Relaxed structures from a DFT study of Sb on Si's site in Si2ON2 (Cmc21)

They can include metastable forms and reference structures, such as a clean host or a free molecule. Learned potentials proposed many of the starting structures, and made any amorphous part.

A periodic cell (N64O32SbSi63, charge -3), relaxed in r2SCAN:
160
Lattice="-8.8846 0 9.712 8.8846 0 9.712 -8.8846 11.0019 0" pbc="T T T"
N -6.386 7.613 0.742
O -0.499 0.724 1.66
Si -10.267 10.342 2.348
Si -2.887 1.878 2.42
Si -1.55 4.636 2.41
Si -6.011 7.478 2.413
Si -7.345 10.229 2.407
O -4.446 7.077 2.664
O -8.825 9.708 2.912
N 2.019 0.721 3.16
N -2.457 3.394 3.177
N -6.939 6.228 3.178
N -6.319 8.99 3.155
N -2.232 0.576 3.309
Si 1.554 0.853 4.796
Si -5.987 3.598 4.842
Si -2.841 3.554 4.843
Si -1.56 6.308 4.836
Si -11.71 9.083 4.792
Si -6.019 9.11 4.833
Si -1.633 0.79 4.86
Si -7.311 6.342 4.854
Si -2.873 9.056 4.854
O -0.038 1.128 5.008
O -4.409 3.933 5.059
O -8.886 6.626 5.111
O -4.439 9.38 5.131
N -6.341 2.091 5.575
N -2.485 2.071 5.638
N 2.426 2.099 5.622
N -6.907 4.838 5.613
N -1.913 4.799 5.598
N -2.51 7.528 5.59
N -6.412 7.601 5.601
N -6.941 10.353 5.6
N -10.832 10.296 5.655
Si -6.018 1.921 7.285
Si -2.866 1.909 7.295
Si 2.823 1.948 7.277
Si -1.555 4.647 7.273
Si -7.278 4.658 7.297
Si 1.589 4.715 7.281
Si -11.753 7.416 7.275
Si -6.039 7.429 7.27
Si -2.889 7.375 7.266
Si -1.618 10.147 7.287
Si -10.472 10.157 7.308
Si -7.327 10.193 7.264
O -4.434 1.599 7.51
O 4.392 1.647 7.494
O -8.867 4.335 7.51
O 0.023 4.376 7.515
O -4.47 7.062 7.486
O -8.891 9.848 7.548
N -7.022 0.713 7.871
N 6.791 0.588 8.04
N 1.901 0.704 8.037
N -6.325 3.448 8.05
N -2.412 3.385 8.049
N 2.48 3.46 8.041
N -1.954 6.143 8.03
N -10.839 6.158 8.034
N -6.962 6.193 8.035
N 1.951 6.219 8.035
N -6.409 8.943 8.02
N -2.528 8.866 8.013
N -1.969 0.658 8.067
N -11.386 8.911 8.061
Si -1.629 0.83 9.74
Si 1.53 0.844 9.71
Sb -7.992 1.243 9.711
Si 6.005 3.511 9.708
Si -5.803 3.612 9.735
Si -2.832 3.619 9.705
Si 2.855 3.606 9.708
O -4.301 4.297 9.724
Si -10.476 6.297 9.709
Si -7.312 6.296 9.718
Si -1.568 6.309 9.704
Si 1.576 6.381 9.707
Si -2.915 9.001 9.692
Si -11.806 9.071 9.721
Si -6.058 9.074 9.697
Si -14.987 9.184 9.709
Si 7.392 0.703 9.791
O 4.432 3.911 9.934
O -0.002 6.701 9.916
O -4.488 9.346 9.92
O -13.371 9.422 9.946
O -0.046 1.149 9.977
O -8.897 6.6 9.962
N 6.33 2.007 10.441
N -2.552 7.486 10.443
N -2.012 10.18 10.44
N -15.978 10.342 10.443
N -2.552 2.085 10.497
N 2.438 2.103 10.456
N -5.63 2.192 10.544
N -10.84 4.78 10.457
N -6.872 4.809 10.464
N -1.815 4.78 10.466
N 1.94 4.861 10.463
N -11.401 7.551 10.463
N -6.424 7.572 10.461
N -10.865 10.31 10.482
N -6.959 10.337 10.455
Si -5.825 1.945 12.147
Si 2.829 1.959 12.127
Si -7.259 4.654 12.128
Si 1.582 4.72 12.141
Si -11.759 7.401 12.137
Si -5.995 7.429 12.123
Si -2.833 7.462 12.144
Si -10.449 10.159 12.144
Si -7.312 10.18 12.135
Si -2.856 1.916 12.195
Si -1.542 4.674 12.153
O 4.392 1.681 12.346
O -8.851 4.372 12.36
O 0.027 4.368 12.437
O -4.425 7.122 12.38
O -8.878 9.795 12.358
O -4.336 1.553 12.755
N -1.856 0.681 12.886
N 1.911 0.705 12.877
N -6.35 3.445 12.925
N -2.466 3.44 12.91
N 2.498 3.475 12.884
N -10.824 6.155 12.878
N -6.92 6.189 12.885
N -1.946 6.171 12.895
N -11.387 8.916 12.89
N -6.364 8.947 12.867
N -2.409 8.94 12.864
Si -5.985 9.089 14.54
Si -1.549 0.806 14.58
Si 1.593 0.841 14.575
Si -6.015 3.586 14.579
Si -2.866 3.557 14.583
Si -7.291 6.345 14.552
Si -1.578 6.322 14.566
O 0.018 1.157 14.84
O -8.875 6.655 14.788
O -4.412 9.391 14.777
O -4.436 3.886 14.853
N -2.488 2.044 15.324
N -1.941 4.807 15.327
N -6.917 4.852 15.329
N -6.375 7.587 15.31
N -2.491 7.566 15.321
N -10.824 10.288 15.298
N -6.943 10.304 15.265
Si -2.89 1.867 17.002
Si -1.566 4.64 16.998
Si -6.016 7.471 16.993
Si -7.352 10.199 16.954
O -4.446 7.11 17.232
O -8.92 9.792 17.154
N -2.491 3.394 17.744
N -6.404 8.971 17.729

A periodic cell (N64O32SbSi63, charge -2, atomic moments summing to 0.6 μB), relaxed in r2SCAN:
160
Lattice="-8.8846 0 9.712 8.8846 0 9.712 -8.8846 11.0019 0" pbc="T T T"
N -6.389 7.604 0.744
O -0.478 0.738 1.569
Si -2.897 1.906 2.443
Si -1.565 4.658 2.425
Si -6.015 7.465 2.416
Si -7.349 10.204 2.418
Si -10.299 10.33 2.366
O -4.449 7.085 2.674
O -8.844 9.727 2.897
N 1.989 0.697 3.187
N -2.482 3.423 3.191
N -6.943 6.218 3.177
N -6.337 8.976 3.165
N -2.179 0.617 3.304
Si 1.551 0.838 4.832
Si -5.996 3.597 4.836
Si -11.718 9.097 4.81
Si -6.021 9.1 4.843
Si -1.624 0.811 4.875
Si -2.852 3.576 4.86
Si -7.314 6.34 4.852
Si -1.563 6.326 4.851
Si -2.875 9.079 4.873
O -0.031 1.14 5.051
O -4.424 3.936 5.082
O -8.886 6.642 5.114
O -4.446 9.4 5.131
N -6.339 2.081 5.564
N -2.482 2.09 5.648
N 2.458 2.081 5.623
N -6.927 4.829 5.608
N -1.926 4.819 5.612
N -6.397 7.585 5.602
N -2.503 7.554 5.604
N -6.952 10.334 5.612
N -10.838 10.316 5.66
Si -5.996 1.917 7.255
Si -2.854 1.929 7.306
Si 2.847 1.932 7.286
Si -7.299 4.661 7.286
Si -1.559 4.668 7.285
Si 1.582 4.696 7.284
Si -11.758 7.429 7.283
Si -6.033 7.425 7.274
Si -2.882 7.402 7.277
Si -10.476 10.167 7.315
Si -7.334 10.183 7.277
Si -1.596 10.169 7.315
O -4.422 1.623 7.526
O 4.417 1.617 7.522
O -8.88 4.345 7.52
O 0.014 4.362 7.525
O -4.461 7.079 7.508
O -8.899 9.85 7.559
N -6.938 0.673 7.865
N 1.911 0.694 8.041
N -6.357 3.432 8.039
N 2.489 3.448 8.04
N -10.839 6.179 8.045
N -6.957 6.183 8.034
N -1.952 6.166 8.039
N 1.945 6.204 8.034
N -6.42 8.93 8.027
N -2.528 8.9 8.03
N 6.878 0.643 8.084
N -1.956 0.676 8.071
N -2.445 3.42 8.061
N -11.4 8.928 8.067
Si -1.61 0.828 9.743
Si 1.539 0.838 9.713
Sb -7.911 1.182 9.65
Si 5.997 3.544 9.721
Si -5.917 3.594 9.724
Si -2.837 3.6 9.724
Si 2.855 3.6 9.71
Si -10.482 6.319 9.72
Si -7.327 6.308 9.712
Si -1.574 6.32 9.715
Si 1.571 6.367 9.708
Si -2.931 9.014 9.705
Si -11.807 9.084 9.73
Si -6.068 9.068 9.702
Si -14.978 9.163 9.711
Si 7.352 0.729 9.849
O -4.37 4.093 9.874
O -0.006 6.686 9.938
O -4.502 9.352 9.927
O -0.034 1.155 9.984
O 4.425 3.926 9.95
O -8.903 6.63 9.961
O -13.375 9.434 9.957
N 6.323 2.04 10.462
N -6.061 2.11 10.509
N -2.539 2.075 10.498
N 2.455 2.092 10.458
N -10.846 4.805 10.47
N -6.919 4.811 10.462
N -1.867 4.798 10.478
N 1.931 4.849 10.46
N -2.552 7.506 10.454
N -11.406 7.569 10.475
N -6.423 7.562 10.462
N -2.048 10.206 10.463
N -15.963 10.336 10.451
N -10.862 10.317 10.491
N -6.974 10.325 10.457
Si 2.83 1.952 12.13
Si -7.287 4.662 12.136
Si 1.573 4.713 12.136
Si -6 7.424 12.125
Si -7.321 10.177 12.137
Si -5.928 1.929 12.164
Si -2.849 1.926 12.189
Si -1.557 4.688 12.161
Si -11.763 7.416 12.15
Si -2.841 7.472 12.153
Si -10.46 10.167 12.157
O 4.393 1.666 12.37
O -8.87 4.362 12.374
O 0.014 4.369 12.416
O -4.428 7.125 12.388
O -8.889 9.816 12.378
O -4.382 1.594 12.585
N -1.894 0.684 12.91
N 1.909 0.7 12.875
N -6.366 3.443 12.92
N -2.47 3.442 12.921
N 2.49 3.469 12.881
N -10.823 6.176 12.891
N -6.927 6.185 12.887
N -1.946 6.189 12.904
N -11.394 8.929 12.909
N -6.375 8.938 12.865
N -2.425 8.959 12.877
Si -5.989 9.077 14.535
Si -1.555 0.822 14.597
Si 1.588 0.832 14.567
Si -6.015 3.581 14.584
Si -2.863 3.571 14.594
Si -7.297 6.337 14.558
Si -1.578 6.338 14.576
O 0.017 1.159 14.841
O -4.438 3.89 14.844
O -8.874 6.66 14.8
O -4.421 9.397 14.782
N -2.487 2.063 15.347
N -6.93 4.836 15.328
N -1.947 4.825 15.337
N -6.37 7.574 15.309
N -2.492 7.582 15.329
N -10.834 10.315 15.335
N -6.952 10.292 15.256
Si -7.325 10.172 16.94
Si -2.873 1.893 17.029
Si -1.576 4.664 17.008
Si -6.014 7.448 16.992
O -4.446 7.1 17.236
O -8.899 9.815 17.182
N -6.399 8.949 17.733
N -2.503 3.423 17.759

A periodic cell (N64O32SbSi63, atomic moments summing to 0.7 μB), relaxed in r2SCAN:
160
Lattice="-8.8846 0 9.712 8.8846 0 9.712 -8.8846 11.0019 0" pbc="T T T"
N -6.365 7.525 0.73
O -0.408 1.356 0.862
Si -1.588 4.668 2.424
Si -6.023 7.405 2.411
Si -7.353 10.145 2.425
Si -2.981 1.939 2.469
O -4.451 7.098 2.689
O -8.933 9.87 2.713
N -2.033 0.687 3.191
N 1.951 0.658 3.155
N -2.53 3.445 3.183
N -6.958 6.17 3.163
N -6.411 8.91 3.171
Si -1.59 0.835 4.84
Si 1.565 0.802 4.828
Si -6.014 3.573 4.804
Si -7.321 6.305 4.841
Si -1.573 6.344 4.85
Si -6.023 9.056 4.842
Si -2.873 3.6 4.859
Si -11.769 9.082 4.863
O -0.007 1.129 5.055
O -4.451 3.923 5.085
O -8.887 6.644 5.104
O -4.455 9.403 5.103
N -6.335 2.04 5.522
N 2.493 2.037 5.592
N -2.457 2.104 5.609
N -6.962 4.784 5.587
N -1.954 4.843 5.611
N -6.377 7.537 5.59
N -2.491 7.586 5.614
N -10.857 10.335 5.615
N -6.962 10.292 5.589
Si -5.923 1.914 7.179
Si 2.859 1.89 7.267
Si -2.792 1.954 7.28
Si -7.33 4.63 7.261
Si 1.571 4.647 7.26
Si -1.562 4.698 7.278
Si -11.755 7.425 7.289
Si -6.02 7.393 7.266
Si -2.866 7.434 7.284
Si -7.333 10.146 7.261
Si -10.472 10.175 7.283
Si -1.568 10.205 7.328
O 4.434 1.571 7.517
O -4.364 1.685 7.495
O -8.905 4.315 7.53
O 0.001 4.354 7.506
O -4.441 7.103 7.525
O -8.904 9.822 7.51
N -6.698 0.554 7.806
N -1.917 0.689 8.043
N 1.928 0.652 8.021
N -6.406 3.37 8.014
N 2.471 3.394 8.016
N -6.946 6.141 8.014
N 1.95 6.144 8.019
N -10.829 6.188 8.047
N -1.941 6.197 8.042
N -11.408 8.942 8.043
N -6.416 8.9 8.013
N -2.436 3.446 8.052
N -2.489 8.941 8.052
Sb -7.619 0.959 9.574
Si -1.574 0.832 9.722
Si 1.568 0.807 9.696
Si -5.966 3.595 9.68
Si -2.837 3.594 9.711
Si 2.816 3.578 9.691
Si 5.898 3.62 9.72
Si -10.482 6.326 9.722
Si -7.333 6.296 9.686
Si -1.571 6.341 9.716
Si 1.557 6.313 9.687
Si -14.936 9.047 9.679
Si -6.051 9.047 9.684
Si -11.789 9.09 9.714
Si -2.909 9.056 9.716
Si 7.089 0.871 9.835
O -4.407 3.972 9.89
O 4.349 4.061 9.915
O -0.002 6.701 9.934
O -13.369 9.417 9.933
O -4.483 9.37 9.925
O 0.001 1.148 9.97
O -8.901 6.622 9.957
N 2.516 2.047 10.443
N -6.947 4.791 10.439
N 1.845 4.787 10.438
N -6.403 7.534 10.432
N -6.969 10.29 10.439
N -6.262 2.108 10.488
N -2.498 2.08 10.478
N 6.047 2.074 10.47
N -10.871 4.811 10.471
N -1.921 4.83 10.479
N -11.405 7.58 10.472
N -2.514 7.561 10.474
N -15.924 10.224 10.457
N -10.861 10.331 10.475
N -2.043 10.308 10.494
Si 2.819 1.912 12.131
Si -7.321 4.639 12.117
Si 1.53 4.67 12.121
Si -6.025 7.386 12.1
Si -2.886 7.418 12.147
Si -7.336 10.142 12.112
Si -10.467 10.171 12.144
Si -5.981 1.906 12.158
Si -2.855 1.923 12.156
Si -1.588 4.68 12.158
Si -11.765 7.431 12.15
Si -1.622 10.186 12.156
O -4.417 1.574 12.436
O -8.899 4.333 12.363
O -0.027 4.341 12.425
O -4.456 7.061 12.365
O -8.903 9.796 12.362
O 4.36 1.593 12.524
N 1.876 0.665 12.849
N -6.381 8.902 12.839
N -1.914 0.687 12.909
N -6.385 3.415 12.893
N -2.513 3.438 12.909
N 2.468 3.436 12.854
N -10.826 6.189 12.889
N -6.955 6.154 12.864
N -1.955 6.188 12.909
N -11.401 8.945 12.909
N -2.529 8.926 12.904
Si 1.568 0.797 14.534
Si -7.316 6.298 14.538
Si -6.015 9.026 14.508
Si -1.559 0.836 14.589
Si -6.021 3.554 14.563
Si -2.876 3.579 14.585
Si -1.579 6.332 14.58
Si -11.759 9.098 14.586
O 0.014 1.16 14.846
O -4.453 3.881 14.83
O -8.88 6.653 14.802
O -4.462 9.391 14.808
N -7.003 10.235 15.209
N -2.482 2.076 15.349
N -6.955 4.792 15.3
N -1.96 4.826 15.338
N -6.364 7.521 15.283
N -2.493 7.58 15.333
N -10.836 10.34 15.361
Si -7.278 10.098 16.89
Si -2.88 1.931 17.019
Si -1.593 4.671 17.013
Si -6.007 7.371 16.963
O -4.436 7.069 17.228
O -8.861 9.93 17.261
N -6.414 8.862 17.713
N -1.942 0.714 17.826
N -2.546 3.448 17.771

A periodic cell (N64O32SbSi63, charge -5), relaxed in r2SCAN:
160
Lattice="-8.8846 0 9.712 8.8846 0 9.712 -8.8846 11.0019 0" pbc="T T T"
N -6.278 7.499 0.744
O -1.099 2.724 2.056
Si -7.304 10.222 2.346
Si -2.748 2.031 2.381
Si -1.487 4.386 2.382
Si -5.995 7.45 2.432
Si -10.425 10.221 2.405
O -4.424 7.112 2.711
O -8.877 9.899 2.77
N -2.055 0.636 3.215
N 2.077 0.661 3.204
N -2.815 3.581 3.237
N -6.921 6.191 3.197
N -6.416 8.921 3.211
Si -1.597 0.825 4.833
Si 1.588 0.82 4.811
Si -1.545 6.276 4.786
Si -11.729 9.078 4.839
Si -6.021 9.079 4.849
Si -6.005 3.58 4.922
Si -2.952 3.598 4.892
Si -7.304 6.331 4.868
O -0.003 1.117 5.059
O -8.882 6.671 5.096
O -4.429 9.355 5.108
O -4.478 3.952 5.338
N -6.369 2.085 5.635
N -2.506 2.068 5.619
N 2.445 2.077 5.636
N -6.964 4.832 5.629
N -1.926 4.798 5.612
N -2.471 7.525 5.59
N -6.4 7.577 5.637
N -10.823 10.312 5.628
N -6.919 10.329 5.636
Si -2.9 1.909 7.285
Si 2.835 1.923 7.287
Si -7.287 4.662 7.323
Si -1.55 4.65 7.267
Si 1.602 4.686 7.291
Si -11.74 7.407 7.286
Si -6.018 7.418 7.3
Si -2.857 7.383 7.26
Si -1.569 10.131 7.264
Si -10.459 10.171 7.294
Si -7.305 10.183 7.294
Si -6.091 1.894 7.384
O -4.459 1.605 7.538
O 4.407 1.595 7.461
O -8.88 4.367 7.499
O 0.028 4.372 7.521
O -4.44 7.082 7.506
O -8.879 9.859 7.543
N -7.123 0.759 7.941
N -2.409 3.386 8.042
N -10.825 6.16 8.034
N -1.931 6.152 8.04
N -11.35 8.908 8.043
N -2.511 8.886 8.019
N -1.958 0.668 8.054
N 1.937 0.682 8.075
N 2.462 3.414 8.062
N -6.31 3.49 8.059
N -6.947 6.199 8.063
N 1.981 6.177 8.054
N -6.389 8.937 8.054
Si -1.595 0.832 9.727
Si 7.159 0.852 9.687
Si 5.939 3.539 9.665
Si -5.809 3.616 9.737
Si -2.823 3.621 9.698
Si 2.854 3.589 9.729
Si -10.466 6.26 9.73
Si -7.296 6.303 9.746
Si -1.516 6.314 9.702
Si 1.62 6.332 9.731
Si -11.749 9.048 9.719
Si -2.868 9.039 9.697
Si -14.926 9.118 9.743
Si -6.031 9.08 9.728
Si 1.579 0.851 9.752
O -4.285 4.297 9.752
O 4.391 4.06 9.86
O 0.042 6.701 9.93
O -4.45 9.343 9.94
O -13.302 9.373 9.931
O -0.009 1.164 9.97
O -8.883 6.594 9.954
Sb -8.557 1.946 10.328
N 5.93 1.949 10.316
N -10.864 4.763 10.431
N -2.525 2.085 10.484
N 2.515 2.083 10.509
N -5.666 2.184 10.5
N -1.789 4.787 10.464
N 1.893 4.796 10.488
N -6.81 4.855 10.508
N -11.364 7.54 10.464
N -2.474 7.528 10.451
N -6.413 7.591 10.495
N -15.875 10.194 10.476
N -10.807 10.303 10.465
N -6.925 10.34 10.493
N -1.991 10.277 10.451
Si -5.878 1.914 12.094
Si -1.51 4.659 12.149
Si -11.719 7.349 12.144
Si -2.81 7.431 12.13
Si -10.428 10.149 12.137
Si -2.868 1.911 12.173
Si 2.954 1.923 12.195
Si -7.219 4.689 12.163
Si 1.617 4.67 12.181
Si -5.967 7.442 12.153
Si -7.278 10.196 12.18
O -4.387 7.132 12.351
O -8.85 9.818 12.38
O 4.49 1.587 12.451
O 0.047 4.332 12.474
O -8.791 4.675 12.491
O -4.353 1.565 12.699
N -1.868 0.674 12.868
N 1.955 0.702 12.929
N -6.367 3.414 12.926
N -2.463 3.439 12.89
N 2.566 3.455 12.933
N -10.809 6.116 12.856
N -6.796 6.191 12.944
N -1.908 6.172 12.886
N -11.357 8.903 12.878
N -6.342 8.949 12.905
N -2.439 8.919 12.891
Si -11.74 9.036 14.547
Si -1.544 0.796 14.556
Si 1.605 0.826 14.637
Si -6.013 3.557 14.573
Si -2.86 3.557 14.56
Si -7.272 6.327 14.576
Si -1.561 6.318 14.567
Si -6.011 9.087 14.598
O 0.012 1.142 14.813
O -4.429 3.874 14.836
O -8.856 6.628 14.799
O -4.42 9.384 14.804
N -2.485 2.041 15.291
N -6.899 4.823 15.344
N -1.934 4.807 15.309
N -6.367 7.569 15.342
N -2.49 7.557 15.318
N -10.816 10.282 15.287
N -6.955 10.287 15.327
Si -2.892 1.887 16.958
Si -1.572 4.646 16.994
Si -6.009 7.461 17.021
Si -7.334 10.249 17.074
O -4.429 7.099 17.23
O -8.905 9.747 17.193
N -2.05 0.601 17.694
N -2.553 3.417 17.686
N -6.374 8.948 17.756

A periodic cell (N64O32SbSi63, charge -4, atomic moments summing to 0.5 μB), relaxed in r2SCAN:
160
Lattice="-8.8846 0 9.712 8.8846 0 9.712 -8.8846 11.0019 0" pbc="T T T"
N -6.318 7.511 0.75
O -1.017 2.6 1.973
Si -1.422 4.248 2.34
Si -2.682 1.962 2.35
Si -6.002 7.431 2.432
Si -7.31 10.194 2.356
O -4.438 7.076 2.709
O -8.887 9.865 2.735
N -2.053 0.564 3.212
N 1.981 0.688 3.172
N -2.734 3.484 3.227
N -6.938 6.178 3.193
N -6.408 8.918 3.203
Si -1.622 0.765 4.839
Si 1.549 0.817 4.812
Si -1.56 6.213 4.765
Si -2.862 8.972 4.819
Si -6.023 9.067 4.849
Si -2.94 3.535 4.875
Si -6.005 3.568 4.909
Si -7.317 6.318 4.863
O -0.037 1.086 5.083
O -8.898 6.637 5.094
O -4.43 9.326 5.098
O -4.468 3.91 5.297
N -2.546 1.999 5.618
N -6.396 2.078 5.643
N 2.418 2.071 5.626
N -1.926 4.735 5.604
N -6.953 4.822 5.627
N -2.496 7.46 5.578
N -6.421 7.569 5.632
N -10.83 10.248 5.627
N -6.921 10.326 5.622
Si -2.874 7.32 7.249
Si -1.599 10.066 7.243
Si -2.924 1.85 7.286
Si 2.805 1.913 7.282
Si -1.562 4.596 7.26
Si -7.289 4.661 7.315
Si 1.586 4.678 7.294
Si -11.763 7.355 7.29
Si -6.031 7.407 7.294
Si -10.469 10.114 7.294
Si -7.316 10.168 7.284
Si -6.099 1.902 7.37
O 4.375 1.577 7.452
O -8.875 4.334 7.502
O 0.018 4.337 7.525
O -4.46 7.042 7.501
O -8.884 9.821 7.532
O -4.495 1.543 7.552
N 6.77 0.525 7.956
N -7.2 0.793 7.976
N -2.436 3.333 8.036
N -10.853 6.1 8.032
N -1.956 6.092 8.038
N -2.51 8.818 8.016
N -11.359 8.852 8.045
N -6.388 8.928 8.046
N -1.983 0.61 8.052
N 1.908 0.671 8.065
N 2.457 3.409 8.057
N -6.308 3.484 8.063
N -6.965 6.191 8.062
N 1.951 6.177 8.058
Si 7.124 0.74 9.648
Si 5.945 3.482 9.647
Si -1.606 0.77 9.722
Si 1.565 0.834 9.746
Si -5.834 3.61 9.75
Si -2.817 3.558 9.699
Si 2.854 3.57 9.723
Si -10.483 6.204 9.727
Si -7.319 6.3 9.746
Si -1.532 6.259 9.698
Si 1.602 6.321 9.736
Si -11.766 8.992 9.72
Si -2.876 8.974 9.694
Si -6.036 9.065 9.722
Sb -8.387 1.778 9.802
O -4.292 4.201 9.815
Si -14.941 9.12 9.753
O 4.405 4.002 9.858
O 0.02 6.664 9.935
O -4.45 9.306 9.935
O -13.316 9.355 9.941
O -0.027 1.125 9.97
O -8.906 6.572 9.951
N 5.974 1.884 10.279
N -10.824 4.679 10.406
N -2.549 2.018 10.476
N 2.501 2.068 10.5
N -5.853 2.154 10.505
N -1.79 4.727 10.458
N -6.836 4.84 10.505
N 1.911 4.79 10.488
N -11.402 7.473 10.453
N -2.496 7.467 10.451
N -6.434 7.582 10.498
N -15.889 10.227 10.474
N -10.807 10.239 10.459
N -1.993 10.21 10.464
N -6.92 10.328 10.489
Si -5.898 1.907 12.12
Si -1.511 4.604 12.145
Si -11.725 7.279 12.141
Si -2.832 7.364 12.129
Si -10.431 10.089 12.131
Si -1.569 10.133 12.137
Si -2.869 1.854 12.167
Si 2.976 1.905 12.177
Si 1.618 4.649 12.176
Si -7.208 4.683 12.174
Si -5.985 7.436 12.158
Si -7.278 10.184 12.173
O -4.411 7.093 12.349
O 4.516 1.566 12.397
O -8.847 9.801 12.379
O 0.05 4.295 12.467
O -8.77 4.601 12.51
O -4.374 1.519 12.649
N -10.814 6.043 12.837
N -1.89 0.612 12.862
N 1.967 0.69 12.924
N -6.333 3.419 12.929
N -2.465 3.379 12.884
N 2.573 3.434 12.925
N -1.929 6.11 12.886
N -6.82 6.189 12.947
N -11.354 8.839 12.867
N -2.453 8.845 12.904
N -6.347 8.944 12.917
Si -1.557 0.738 14.545
Si 1.594 0.822 14.616
Si -2.86 3.505 14.555
Si -6.011 3.554 14.585
Si -7.294 6.319 14.582
Si -1.574 6.267 14.565
Si -2.861 9.016 14.563
Si -6.022 9.082 14.61
O -0.003 1.107 14.8
O -4.423 3.838 14.85
O -8.88 6.593 14.801
O -4.429 9.351 14.819
N -2.507 1.978 15.277
N -1.922 4.746 15.301
N -6.897 4.821 15.349
N -2.518 7.492 15.32
N -10.811 10.215 15.269
N -6.407 7.574 15.354
N -6.937 10.311 15.361
Si -2.925 1.835 16.939
Si -1.574 4.598 16.985
Si -6.035 7.458 17.029
Si -7.361 10.241 17.082
O -4.459 7.084 17.239
O -8.922 9.747 17.209
N -2.533 3.35 17.674
N -6.388 8.961 17.765

A periodic cell (N32O16SbSi31, charge -3), relaxed in r2SCAN:
80
Lattice="8.8846 -5.5009 0 -8.8846 -5.5009 0 0 -5.5009 -9.712" pbc="T T T"
Si -1.603 -10.271 -9.687
Si 1.591 -10.141 -9.707
Si 7.278 -10.217 -9.588
O -4.551 -12.405 -9.546
O -0.017 -9.943 -9.442
N 5.977 -9.052 -9.157
N -1.96 -11.809 -8.966
N -7.157 -11.602 -8.994
N 2.089 -11.629 -8.986
N 2.468 -8.835 -8.997
N -2.553 -9.029 -8.941
N -5.709 -8.807 -8.918
N -1.879 -6.327 -8.915
O 7.907 -9.642 -8.015
Si 6.227 -9.205 -7.402
Si -1.471 -11.937 -7.313
Si 1.709 -11.794 -7.324
Si -5.811 -9.034 -7.305
Si 2.956 -8.978 -7.335
Si 1.541 -6.218 -7.317
Si -2.814 -9.171 -7.235
Si -1.563 -6.328 -7.238
O 0.129 -12.13 -7.128
O 4.512 -9.205 -7.061
O 0.009 -6.558 -6.861
O -4.331 -9.488 -6.731
N 2.029 -10.255 -6.58
N -6.885 -10.225 -6.569
N 2.499 -7.475 -6.583
N -2.301 -13.206 -6.533
N 2.616 -13.019 -6.539
N -1.863 -10.433 -6.548
N -2.372 -7.696 -6.495
N -2.35 -5.079 -6.34
Si -1.526 -10.259 -4.866
Si 1.643 -10.124 -4.91
Si 6.076 -7.517 -4.91
Si -5.975 -7.407 -4.875
Si 2.909 -7.357 -4.924
Si 1.544 -4.63 -4.92
Si -2.815 -7.518 -4.849
Si -1.658 -4.79 -4.844
O 0.047 -9.88 -4.66
O 4.507 -7.098 -4.718
O -0.062 -4.415 -4.733
O -4.39 -7.194 -4.575
N 2.014 -11.637 -4.169
N 2.536 -8.857 -4.16
N -1.911 -11.77 -4.127
N -2.457 -9.034 -4.089
N 6.391 -9.001 -4.075
N -6.492 -8.87 -4.111
N 1.99 -6.122 -4.121
N -1.906 -6.293 -4.044
Si 2.876 -9.034 -2.462
Si -7.327 -6.255 -2.507
Si -2.904 -9.176 -2.419
Si -1.557 -6.426 -2.391
Si 7.295 -6.381 -2.433
Si 1.613 -6.303 -2.437
Si -2.851 -3.651 -2.416
Si 2.802 -3.511 -2.446
O 0.003 -12.16 -2.3
O -4.515 -9.363 -2.281
O 4.444 -9.42 -2.218
O 0.042 -6.691 -2.177
N 1.843 -10.23 -1.869
N -2.093 -10.454 -1.663
N 6.513 -7.702 -1.66
N -2.52 -7.643 -1.684
N -6.436 -7.496 -1.71
N 2.581 -7.511 -1.698
N 1.892 -4.764 -1.689
N -1.963 -4.917 -1.65
Sb 0.867 -9.691 -0.08
Si -3.029 -7.484 -0.031
Si 3.083 -7.372 -0.01
O 4.606 -6.79 -0.035
Si -2.812 -1.974 -0.008
Si 2.74 -1.762 -0.024

A periodic cell (N32O16SbSi31, charge -3), relaxed in r2SCAN:
80
Lattice="8.8846 -5.5009 0 -8.8846 -5.5009 0 0 -5.5009 -9.712" pbc="T T T"
Si -1.576 -10.266 -9.706
Si 2.794 -7.325 -9.699
Si 7.45 -10.243 -9.579
O -4.463 -12.568 -9.545
O 4.564 -12.484 -9.523
O 0 -9.928 -9.458
N 2.729 -14.368 -8.961
N -1.942 -11.784 -8.964
N 2.05 -11.639 -8.969
N -2.517 -9.028 -8.96
N 6.223 -9.044 -8.994
N 2.522 -8.924 -8.99
N 1.831 -6.224 -8.981
N -1.83 -6.326 -8.942
O -0.304 -15.324 -8.26
Si 1.546 -6.243 -7.375
Si -1.528 -11.91 -7.303
Si 1.639 -11.809 -7.311
Si 5.99 -9.15 -7.304
Si -5.956 -9.063 -7.327
Si -2.837 -9.133 -7.269
Si 2.848 -9.012 -7.309
Si -1.49 -6.348 -7.272
O 0.06 -12.153 -7.092
O 4.406 -9.345 -6.992
O -4.393 -9.405 -6.923
O 0.036 -6.659 -6.832
N 1.941 -10.282 -6.55
N 2.501 -7.51 -6.561
N -2.417 -13.162 -6.534
N 2.545 -13.035 -6.531
N -1.917 -10.402 -6.539
N 6.759 -10.446 -6.474
N -6.875 -10.283 -6.537
N -2.416 -7.645 -6.521
Si -1.551 -10.236 -4.86
Si 1.606 -10.136 -4.866
Si -2.85 -7.498 -4.867
Si 6.058 -7.488 -4.876
Si -6.018 -7.395 -4.861
Si 2.903 -7.375 -4.921
Si -1.602 -4.756 -4.872
Si 1.578 -4.65 -4.908
O 4.496 -7.1 -4.672
O -0.023 -4.409 -4.684
O 0.013 -9.851 -4.628
O -4.42 -7.152 -4.618
N 2.541 -8.873 -4.158
N -1.904 -11.756 -4.124
N 1.981 -11.636 -4.108
N -2.498 -9.013 -4.101
N 6.4 -8.997 -4.098
N -6.468 -8.877 -4.106
N -1.939 -6.259 -4.085
N 2.019 -6.127 -4.123
Si 2.899 -9.034 -2.467
Si 1.653 -6.285 -2.456
Si -2.901 -9.18 -2.415
Si -1.536 -6.42 -2.428
Si 7.28 -6.367 -2.419
Si -7.336 -6.212 -2.403
Si -2.846 -3.661 -2.429
Si 2.808 -3.484 -2.437
O 0.068 -6.652 -2.272
O -0.016 -12.13 -2.237
O 4.458 -9.466 -2.23
O -4.507 -9.314 -2.246
N 1.825 -10.154 -1.826
N -2.439 -7.668 -1.672
N 6.463 -7.693 -1.671
N -6.418 -7.488 -1.689
N 2.673 -7.467 -1.733
N -1.939 -4.917 -1.669
N 1.915 -4.761 -1.692
N -2.164 -10.48 -1.649
Sb 0.655 -9.133 -0.304
Si -2.92 -7.52 -0.012
Si 2.996 -7.395 -0.002
Si 1.603 -4.656 -0.004
Si -2.796 -1.98 -0.003
